Relaxed structures: CdHgSSe

Films of CdHgSSe with (11-20) faces were cut to different thicknesses. Each has the bulk's composition, and bare surfaces. Indices refer to the conventional cell of the ordered crystal (R3m). The in-plane lattice was held at the bulk's, and all atoms relaxed.

The (11-20) surface of CdHgSSe (R3m), 4.2 Å film, relaxed in PBEsol (GPAW):
8
Lattice="7.3356 0.0033 0 -2.4397 6.9043 0 0 0 15.1172" pbc="T T F"
Se 3.868 2.448 6.182
S -1.062 5.935 6.415
Hg 3.489 0.084 7.239
Cd 5.941 3.623 7.195
Cd 7.161 0.171 7.922
Hg 2.269 3.536 7.878
S 0.158 2.483 8.703
Se 2.648 5.9 8.935

The (11-20) surface of CdHgSSe (R3m), 6.4 Å film, relaxed in PBEsol (GPAW):
12
Lattice="7.3356 0.0033 0 -2.4397 6.9043 0 0 0 17.2343" pbc="T T F"
Se 3.718 2.632 6.244
S -1.238 5.965 6.448
Hg 3.359 0.161 6.877
Cd 6.009 3.567 6.98
S 0.194 2.463 8.617
Hg 2.723 3.288 8.617
Se 2.576 5.968 8.617
Cd -2.258 6.803 8.617
Cd 6.009 3.567 10.254
Hg 3.359 0.161 10.357
S -1.238 5.965 10.787
Se 3.718 2.632 10.99

The (11-20) surface of CdHgSSe (R3m), 8.5 Å film, relaxed in PBEsol (GPAW):
16
Lattice="7.3356 0.0033 0 -2.4397 6.9043 0 0 0 19.3515" pbc="T T F"
Se 3.753 2.549 6.135
S -1.185 5.986 6.469
Hg 3.416 0.152 7.073
Cd 5.889 3.623 7.112
Hg 2.464 3.396 8.236
Cd -2.301 6.881 8.503
S 0.092 2.516 8.705
Se 2.568 5.979 8.814
Se 3.788 2.527 10.537
S -1.128 5.968 10.647
Cd -1.081 3.429 10.848
Hg 1.244 6.848 11.115
Cd 7.109 0.171 12.239
Hg 2.196 3.604 12.279
S 0.035 2.533 12.883
Se 2.533 6.001 13.216
